Crystal record: LiTiIrPb (F-43m)

LiTiIrPb was modelled from LiTiIrGe (F-43m) by replacing Ge by Pb.

We optimised the atoms and lattice with plane-wave r2SCAN in VASP, keeping the symmetry. We then ran the hybrid HSE06 (VASP) on the result.

Computing times, on virtual CPUs of a shared AMD EPYC server
Method | k-points | One run
r2SCAN (VASP) | 8×8×8 | 67 s on 1 CPU
LAK (VASP) | 8×8×8 | 52 s on 1 CPU
HSE06 (VASP) | 5×5×5 | 9.4 min on 2 CPUs
DD-r2SCANH (VASP) | 5×5×5 | 8.5 min on 2 CPUs
One run is the wall time to compute the 4-atom cell from scratch, at fixed geometry with those k-points, plus any analysis of its bands, orbitals and charges, which differs between methods. One run of DD-r2SCANH (VASP) leaves out the run for its permittivity.

Spin-orbit coupling is left out of the properties listed below, though the crystal holds Ir and Pb. For the thermal conductivity, force constants were fitted to randomly displaced supercells, with k-meshes of their own, for the phonons' Boltzmann equation with three-phonon, four-phonon and isotope scattering. The crystal is perfect, ordered and at its 0 K volume, and conduction and scattering by electrons are left out. With r2SCAN or PBEsol, half of about 90 measured crystals came within a fifth and nine in ten within a factor of 2, not counting the softest and most anharmonic, for which no value is given. Where no program gave Born charges under r2SCAN, PBEsol's were used, which in eleven tests changed a value by up to 4%. A learned potential lacks long-range dipole forces, and is typically 10 to 25% from DFT.

Property | r2SCAN | HSE06
Band gap (eV) | 1.22 | 1.62
Formation energy (eV/atom) | −0.498 | n/a
Volume per atom (Å³) | 16.22 | n/a
Mean lattice thermal conductivity at 300 K (W/(m K)) | 6.5 | n/a

In r2SCAN the gap is indirect; the valence edge is mainly Ti d and Ir d; the conduction edge is mainly Ti d. The machine-learned potential PET-OMAD-S disagrees on the mean lattice thermal conductivity at 300 K, giving 3.7 W/(m K).

At 0 K, PBEsol in the program VASP finds no imaginary vibration at the zone centre.

{"space_group": "F-43m (No. 216)", "abc_angstrom": [6.379, 6.379, 6.379], "angles": [90, 90, 90], "sites": [["Li", "4a", 0, 0, 0], ["Ti", "4c", 0.25, 0.25, 0.25], ["Pb", "4d", 0.25, 0.25, 0.75], ["Ir", "4b", 0, 0, 0.5]]}